Relaxed structures: CaYS2

In CaYS2, one Ca atom in 7 was replaced by Mg, Ta or Pb. All runs used one cell of 28 atoms, in which the atoms and the lattice relaxed.

CaYS2 (R-3m), relaxed in PBEsol:
{"group": "R-3m", "cell": {"a": 3.884, "c": 19.372}, "sites": [["Ca", "3a", 0, 0, 0], ["S", "6c", 0, 0, 0.2486], ["Y", "3b", 0, 0, 0.5]]}

CaYS2 (R-3m), relaxed in HSE06:
{"group": "R-3m", "cell": {"a": 3.921, "c": 19.584}, "sites": [["Ca", "3a", 0, 0, 0], ["S", "6c", 0, 0, 0.2484], ["Y", "3b", 0, 0, 0.5]]}

Mg substituting for Ca in CaYS2 (R-3m), 1 in 7, relaxed in r2SCAN:
{"group": "R-3", "cell": {"a": 10.347, "c": 19.515}, "sites": [["Ca", "18f", 0.0489, 0.2391, 0.6665], ["Mg", "3a", 0, 0, 0], ["S", "6c", 0, 0, 0.249], ["S", "18f", 0.0444, 0.227, 0.9176], ["S", "18f", 0.0485, 0.2389, 0.418], ["Y", "3b", 0, 0, 0.5], ["Y", "18f", 0.0459, 0.2391, 0.1678]]}

Mg substituting for Ca in CaYS2 (R-3m), 1 in 7, relaxed in PBEsol:
{"group": "R-3", "cell": {"a": 10.221, "c": 19.312}, "sites": [["Ca", "18f", 0.0489, 0.8098, 0.6665], ["Mg", "3a", 0, 0, 0], ["S", "6c", 0, 0, 0.2491], ["S", "18f", 0.0444, 0.8171, 0.9175], ["S", "18f", 0.0483, 0.8096, 0.4179], ["Y", "3b", 0, 0, 0.5], ["Y", "18f", 0.0458, 0.8067, 0.168]]}

Mg substituting for Ca in CaYS2 (R-3m), 1 in 7, relaxed in HSE06:
{"group": "R-3", "cell": {"a": 10.313, "c": 19.507}, "sites": [["Ca", "18f", 0.049, 0.2392, 0.6664], ["Mg", "3a", 0, 0, 0], ["S", "6c", 0, 0, 0.2486], ["S", "18f", 0.0444, 0.2266, 0.9174], ["S", "18f", 0.0485, 0.239, 0.418], ["Y", "3b", 0, 0, 0.5], ["Y", "18f", 0.046, 0.2395, 0.1679]]}

Ta substituting for Ca in CaYS2 (R-3m), 1 in 7, relaxed in r2SCAN:
{"group": "R3", "cell": {"a": 10.384, "c": 19.217}, "sites": [["Ca", "9b", 0.0507, 0.8098, 0.6672], ["Ca", "9b", 0.1423, 0.4272, 0.0006], ["S", "3a", 0, 0, 0.2494], ["S", "3a", 0, 0, 0.7493], ["S", "9b", 0.0468, 0.8099, 0.918], ["S", "9b", 0.0516, 0.8113, 0.4191], ["S", "9b", 0.1425, 0.4271, 0.2481], ["S", "9b", 0.1532, 0.4463, 0.7469], ["Ta", "3a", 0, 0, 0.9726], ["Y", "3a", 0, 0, 0.5011], ["Y", "9b", 0.0405, 0.8024, 0.1678], ["Y", "9b", 0.1505, 0.4391, 0.5046]]}

Ta substituting for Ca in CaYS2 (R-3m), 1 in 7, relaxed in PBEsol:
{"group": "R3", "cell": {"a": 10.239, "c": 18.983}, "sites": [["Ca", "9b", 0.0512, 0.8102, 0.6671], ["Ca", "9b", 0.1425, 0.4264, 0.0003], ["S", "3a", 0, 0, 0.2495], ["S", "3a", 0, 0, 0.7496], ["S", "9b", 0.0452, 0.812, 0.9183], ["S", "9b", 0.0518, 0.8118, 0.4185], ["S", "9b", 0.1426, 0.4269, 0.2484], ["S", "9b", 0.1562, 0.4508, 0.746], ["Ta", "3a", 0, 0, 0.9784], ["Y", "3a", 0, 0, 0.5011], ["Y", "9b", 0.0393, 0.8002, 0.1685], ["Y", "9b", 0.1478, 0.4366, 0.5031]]}

Ta substituting for Ca in CaYS2 (R-3m), 1 in 7, relaxed in HSE06:
{"group": "R3", "cell": {"a": 10.357, "c": 19.182}, "sites": [["Ca", "9b", 0.0511, 0.8099, 0.6673], ["Ca", "9b", 0.1422, 0.4272, 0.0004], ["S", "3a", 0, 0, 0.2492], ["S", "3a", 0, 0, 0.7493], ["S", "9b", 0.0469, 0.8095, 0.9179], ["S", "9b", 0.0521, 0.8117, 0.4193], ["S", "9b", 0.1427, 0.4272, 0.2479], ["S", "9b", 0.1537, 0.4476, 0.7467], ["Ta", "3a", 0, 0, 0.9722], ["Y", "3a", 0, 0, 0.5012], ["Y", "9b", 0.04, 0.8019, 0.1678], ["Y", "9b", 0.1513, 0.44, 0.5051]]}

Pb substituting for Ca in CaYS2 (R-3m), 1 in 7, relaxed in r2SCAN:
{"group": "R-3", "cell": {"a": 10.452, "c": 19.713}, "sites": [["Ca", "18f", 0.0452, 0.2355, 0.6666], ["Pb", "3a", 0, 0, 0], ["S", "6c", 0, 0, 0.2479], ["S", "18f", 0.046, 0.2376, 0.4182], ["S", "18f", 0.0513, 0.2465, 0.9137], ["Y", "3b", 0, 0, 0.5], ["Y", "18f", 0.0518, 0.2387, 0.1661]]}

Pb substituting for Ca in CaYS2 (R-3m), 1 in 7, relaxed in PBEsol:
{"group": "R-3", "cell": {"a": 10.318, "c": 19.506}, "sites": [["Ca", "18f", 0.0451, 0.8096, 0.6666], ["Pb", "3a", 0, 0, 0], ["S", "6c", 0, 0, 0.248], ["S", "18f", 0.0459, 0.8084, 0.4181], ["S", "18f", 0.0514, 0.8052, 0.9138], ["Y", "3b", 0, 0, 0.5], ["Y", "18f", 0.0521, 0.8133, 0.1661]]}

Pb substituting for Ca in CaYS2 (R-3m), 1 in 7, relaxed in HSE06:
{"group": "R-3", "cell": {"a": 10.423, "c": 19.692}, "sites": [["Ca", "18f", 0.0452, 0.2354, 0.6666], ["Pb", "3a", 0, 0, 0], ["S", "6c", 0, 0, 0.2477], ["S", "18f", 0.046, 0.2377, 0.4184], ["S", "18f", 0.0514, 0.2469, 0.9136], ["Y", "3b", 0, 0, 0.5], ["Y", "18f", 0.0517, 0.2385, 0.1659]]}
